Relaxed structures: MgInAlO4

In MgInAlO4, every In atom was replaced by Sc or Ga. Each began in the structure of MgInAlO4, and the atoms and the lattice relaxed within its symmetry.

MgInAlO4 (R3m), relaxed in r2SCAN+rVV10 (VASP):
{"group": "R3m", "cell": {"a": 3.273, "c": 25.061}, "sites": [["Al", "3a", 0, 0, 0.7881], ["In", "3a", 0, 0, 0.0034], ["Mg", "3a", 0, 0, 0.2151], ["O", "3a", 0, 0, 0.123], ["O", "3a", 0, 0, 0.2939], ["O", "3a", 0, 0, 0.7144], ["O", "3a", 0, 0, 0.8622]]}

MgInAlO4 (R3m), relaxed in vdW-DF-cx (SIESTA):
{"group": "R3m", "cell": {"a": 3.317, "c": 25.347}, "sites": [["Al", "3a", 0, 0, 0.788], ["In", "3a", 0, 0, 0.0038], ["Mg", "3a", 0, 0, 0.2151], ["O", "3a", 0, 0, 0.1226], ["O", "3a", 0, 0, 0.2943], ["O", "3a", 0, 0, 0.7142], ["O", "3a", 0, 0, 0.862]]}

MgScAlO4 (R3m), relaxed in r2SCAN+rVV10 (VASP):
{"group": "R3m", "cell": {"a": 3.237, "c": 24.769}, "sites": [["Al", "3a", 0, 0, 0.213], ["Mg", "3a", 0, 0, 0.7832], ["O", "3a", 0, 0, 0.1379], ["O", "3a", 0, 0, 0.2875], ["O", "3a", 0, 0, 0.7037], ["O", "3a", 0, 0, 0.8788], ["Sc", "3a", 0, 0, 0.9958]]}

MgScAlO4 (R3m), relaxed in vdW-DF-cx (SIESTA):
{"group": "R3m", "cell": {"a": 3.26, "c": 24.975}, "sites": [["Al", "3a", 0, 0, 0.2136], ["Mg", "3a", 0, 0, 0.7825], ["O", "3a", 0, 0, 0.1382], ["O", "3a", 0, 0, 0.2883], ["O", "3a", 0, 0, 0.7025], ["O", "3a", 0, 0, 0.8796], ["Sc", "3a", 0, 0, 0.9952]]}

MgGaAlO4 (R3m), relaxed in r2SCAN (VASP) (doubtful: two programs disagree under PBEsol):
{"group": "R3m", "cell": {"a": 3.124, "c": 25.074}, "sites": [["Al", "3a", 0, 0, 0.7861], ["Ga", "3a", 0, 0, 0.0043], ["Mg", "3a", 0, 0, 0.22], ["O", "3a", 0, 0, 0.1197], ["O", "3a", 0, 0, 0.2986], ["O", "3a", 0, 0, 0.7099], ["O", "3a", 0, 0, 0.8614]]}

MgGaAlO4 (R3m), relaxed in PBEsol (Quantum ESPRESSO) (doubtful: two programs disagree under PBEsol):
{"group": "R3m", "cell": {"a": 3.135, "c": 25.116}, "sites": [["Al", "3a", 0, 0, 0.214], ["Ga", "3a", 0, 0, 0.9956], ["Mg", "3a", 0, 0, 0.78], ["O", "3a", 0, 0, 0.1386], ["O", "3a", 0, 0, 0.2902], ["O", "3a", 0, 0, 0.7012], ["O", "3a", 0, 0, 0.8805]]}

MgGaAlO4 (R3m), relaxed in r2SCAN+rVV10 (VASP):
{"group": "R3m", "cell": {"a": 3.118, "c": 25.034}, "sites": [["Al", "3a", 0, 0, 0.7861], ["Ga", "3a", 0, 0, 0.0045], ["Mg", "3a", 0, 0, 0.22], ["O", "3a", 0, 0, 0.1195], ["O", "3a", 0, 0, 0.2986], ["O", "3a", 0, 0, 0.7099], ["O", "3a", 0, 0, 0.8614]]}

MgGaAlO4 (R3m), relaxed in vdW-DF-cx (SIESTA):
{"group": "R3m", "cell": {"a": 3.163, "c": 25.248}, "sites": [["Al", "3a", 0, 0, 0.786], ["Ga", "3a", 0, 0, 0.0047], ["Mg", "3a", 0, 0, 0.2198], ["O", "3a", 0, 0, 0.1195], ["O", "3a", 0, 0, 0.2988], ["O", "3a", 0, 0, 0.71], ["O", "3a", 0, 0, 0.8612]]}

MgGaAlO4 (R3m), held on the lattice of MgInAlO4, relaxed in r2SCAN (VASP):
{"group": "R3m", "cell": {"a": 3.28, "c": 25.1}, "sites": [["Al", "3a", 0, 0, 0.214], ["Ga", "3a", 0, 0, 0.9957], ["Mg", "3a", 0, 0, 0.7822], ["O", "3a", 0, 0, 0.1383], ["O", "3a", 0, 0, 0.29], ["O", "3a", 0, 0, 0.7005], ["O", "3a", 0, 0, 0.8794]]}

MgGaAlO4 (R3m), held on the lattice of MgInAlO4, relaxed in PBEsol (Quantum ESPRESSO):
{"group": "R3m", "cell": {"a": 3.281, "c": 25.154}, "sites": [["Al", "3a", 0, 0, 0.214], ["Ga", "3a", 0, 0, 0.9955], ["Mg", "3a", 0, 0, 0.7819], ["O", "3a", 0, 0, 0.1383], ["O", "3a", 0, 0, 0.2902], ["O", "3a", 0, 0, 0.7003], ["O", "3a", 0, 0, 0.8796]]}

MgGaAlO4 (R3m), held on the lattice of MgInAlO4, relaxed in r2SCAN+rVV10 (VASP):
{"group": "R3m", "cell": {"a": 3.273, "c": 25.061}, "sites": [["Al", "3a", 0, 0, 0.214], ["Ga", "3a", 0, 0, 0.9956], ["Mg", "3a", 0, 0, 0.782], ["O", "3a", 0, 0, 0.1383], ["O", "3a", 0, 0, 0.2901], ["O", "3a", 0, 0, 0.7005], ["O", "3a", 0, 0, 0.8795]]}

MgGaAlO4 (R3m), held on the lattice of MgInAlO4, relaxed in vdW-DF-cx (SIESTA):
{"group": "R3m", "cell": {"a": 3.317, "c": 25.347}, "sites": [["Al", "3a", 0, 0, 0.7859], ["Ga", "3a", 0, 0, 0.0048], ["Mg", "3a", 0, 0, 0.2177], ["O", "3a", 0, 0, 0.1203], ["O", "3a", 0, 0, 0.2997], ["O", "3a", 0, 0, 0.71], ["O", "3a", 0, 0, 0.8615]]}
